Relaxed structures: In2Ga4AlSb7

The amount of Se in In2Ga4AlSb7 was varied, by putting it in place of one Sb atom (site 2 of 7) in cells of 42 and 14 atoms. In each cell the atoms and the lattice relaxed.

In2Ga4AlSb7 (R3m), relaxed in r2SCAN+rVV10 (VASP):
{"group": "R3m", "cell": {"a": 4.411, "c": 75.767}, "sites": [["Al", "3a", 0, 0, 0.713], ["Ga", "3a", 0, 0, 0.1438], ["Ga", "3a", 0, 0, 0.287], ["Ga", "3a", 0, 0, 0.8565], ["Ga", "3a", 0, 0, 0.9998], ["In", "3a", 0, 0, 0.4281], ["In", "3a", 0, 0, 0.5715], ["Sb", "3a", 0, 0, 0.1089], ["Sb", "3a", 0, 0, 0.2522], ["Sb", "3a", 0, 0, 0.3909], ["Sb", "3a", 0, 0, 0.5343], ["Sb", "3a", 0, 0, 0.6777], ["Sb", "3a", 0, 0, 0.8215], ["Sb", "3a", 0, 0, 0.9648]]}

In2Ga4AlSb7 (R3m), relaxed in optB88-vdW (SIESTA):
{"group": "R3m", "cell": {"a": 4.504, "c": 77.285}, "sites": [["Al", "3a", 0, 0, 0.7131], ["Ga", "3a", 0, 0, 0], ["Ga", "3a", 0, 0, 0.1436], ["Ga", "3a", 0, 0, 0.2872], ["Ga", "3a", 0, 0, 0.8565], ["In", "3a", 0, 0, 0.428], ["In", "3a", 0, 0, 0.5715], ["Sb", "3a", 0, 0, 0.1086], ["Sb", "3a", 0, 0, 0.2522], ["Sb", "3a", 0, 0, 0.3908], ["Sb", "3a", 0, 0, 0.5344], ["Sb", "3a", 0, 0, 0.6779], ["Sb", "3a", 0, 0, 0.8214], ["Sb", "3a", 0, 0, 0.965]]}

Se substituting for Sb (site 2 of 7) in In2Ga4AlSb7 (R3m), 4.76% Se, relaxed in PBE (VASP):
42
Lattice="-0.001 7.7903 -0.0007 6.7461 -3.896 -0.0007 -2.2442 -1.2957 -25.4593" pbc="T T T"
Sb 2.252 -1.286 -22.776
Sb -0.005 2.594 -22.776
Sb 4.509 2.593 -22.777
Ga 2.253 3.898 -21.979
Ga 0.003 0.003 -21.948
Ga 4.501 0.001 -21.949
Sb 0.003 0.003 -19.264
Sb 4.501 0.001 -19.265
Sb 2.254 3.898 -19.286
In 4.498 -2.597 -18.201
In 2.252 1.306 -18.209
In 0.008 5.193 -18.209
Sb 4.499 -2.597 -15.335
Sb 2.25 1.301 -15.345
Sb 0.003 5.194 -15.345
Ga 2.248 -1.295 -14.512
Ga 0.005 2.6 -14.512
Ga 4.499 2.594 -14.513
Sb 2.245 -1.294 -11.802
Sb 0.006 2.6 -11.803
Sb 4.499 2.591 -11.803
Ga -0.009 0.008 -10.999
Ga 4.499 -0.012 -11
Ga 2.26 3.902 -11.001
Sb 0.016 -0.008 -8.282
Sb 4.498 0.017 -8.283
Sb 2.234 3.887 -8.284
In 4.499 -2.597 -7.282
In 2.25 1.299 -7.221
In 0.001 5.194 -7.221
Sb 2.248 1.298 -4.371
Sb -0.001 5.194 -4.371
Se 4.498 -2.597 -4.347
Al 2.312 -1.334 -3.524
Al -0.062 2.561 -3.524
Al 4.497 2.668 -3.525
Sb 2.272 -1.313 -0.844
Sb -0.025 2.583 -0.843
Sb 4.496 2.623 -0.844
Ga 0.011 -0.007 -0.005
Ga 4.496 0.013 -0.006
Ga 2.236 3.888 -0.005

Se substituting for Sb (site 2 of 7) in In2Ga4AlSb7 (R3m), 4.76% Se, relaxed in optB88-vdW (SIESTA):
42
Lattice="-0.0019 7.8292 -0.0008 6.7794 -3.9162 -0.0008 -2.2548 -1.3018 -25.5848" pbc="T T T"
Sb 2.264 -1.291 -22.889
Sb -0.003 2.608 -22.89
Sb 4.533 2.605 -22.889
Ga 0.005 0.005 -22.055
Ga 4.525 0.001 -22.056
Ga 2.266 3.918 -22.087
Sb 0.005 0.005 -19.355
Sb 4.525 0.001 -19.356
Sb 2.267 3.919 -19.378
In 4.523 -2.609 -18.287
In 2.266 1.314 -18.297
In 0.01 5.221 -18.297
Sb 4.52 -2.611 -15.412
Sb 2.26 1.307 -15.424
Sb 0.001 5.219 -15.424
Ga 2.258 -1.302 -14.586
Ga 0.003 2.612 -14.587
Ga 4.521 2.605 -14.587
Sb 2.253 -1.302 -11.859
Sb 0.003 2.612 -11.861
Sb 4.518 2.601 -11.86
Ga -0.012 0.007 -11.052
Ga 4.519 -0.015 -11.052
Ga 2.269 3.92 -11.054
Sb 0.012 -0.01 -8.319
Sb 4.516 0.014 -8.32
Sb 2.242 3.905 -8.321
In 4.518 -2.612 -7.312
In 2.257 1.304 -7.256
In -0.003 5.218 -7.256
Se 4.523 -2.609 -4.365
Sb 2.26 1.305 -4.397
Sb 0 5.22 -4.397
Al 2.316 -1.336 -3.545
Al -0.052 2.58 -3.543
Al 4.521 2.673 -3.546
Sb 2.287 -1.321 -0.852
Sb 4.518 2.64 -0.852
Sb -0.027 2.595 -0.849
Ga 0.017 -0.01 -0.007
Ga 4.519 0.018 -0.007
Ga 2.244 3.905 -0.008

Se substituting for Sb (site 2 of 7) in In2Ga4AlSb7 (R3m), 14.3% Se, relaxed in PBE (VASP):
14
Lattice="2.2511 3.899 0 -2.2511 3.899 0 0 -2.5994 25.1911" pbc="T T T"
Sb 0 0 2.586
Ga 0 5.199 3.416
Sb 0 5.199 6.114
In 0 2.599 7.176
Sb 0 2.599 10.052
Ga 0 0 10.879
Sb 0 0 13.597
Ga 0 5.199 14.409
Sb 0 5.199 17.138
In 0 2.599 18.152
Se 0 2.599 20.893
Al 0 0 21.523
Sb 0 0 24.22
Ga 0 5.199 25.076

Se substituting for Sb (site 2 of 7) in In2Ga4AlSb7 (R3m), 14.3% Se, relaxed in r2SCAN+rVV10 (VASP):
14
Lattice="2.2169 3.8398 0 -2.2169 3.8398 0 0 -2.5599 24.6677" pbc="T T T"
Sb 0 0 2.515
Ga 0 5.12 3.331
Sb 0 5.12 5.982
In 0 2.56 7.034
Sb 0 2.56 9.86
Ga 0 0 10.67
Sb 0 0 13.339
Ga 0 5.12 14.132
Sb 0 5.12 16.807
In 0 2.56 17.797
Se 0 2.56 20.473
Al 0 0 21.021
Sb 0 0 23.689
Ga 0 5.12 24.525

Se substituting for Sb (site 2 of 7) in In2Ga4AlSb7 (R3m), 14.3% Se, relaxed in optB88-vdW (SIESTA):
14
Lattice="2.2638 3.921 0 -2.2638 3.921 0 0 -2.614 25.356" pbc="T T T"
Sb 0 0 2.609
Ga 0 5.228 3.443
Sb 0 5.228 6.158
In 0 2.614 7.223
Sb 0 2.614 10.111
Ga 0 0 10.94
Sb 0 0 13.677
Ga 0 5.228 14.492
Sb 0 5.228 17.243
In 0 2.614 18.259
Se 0 2.614 21.032
Al 0 0 21.684
Sb 0 0 24.39
Ga 0 5.228 25.248
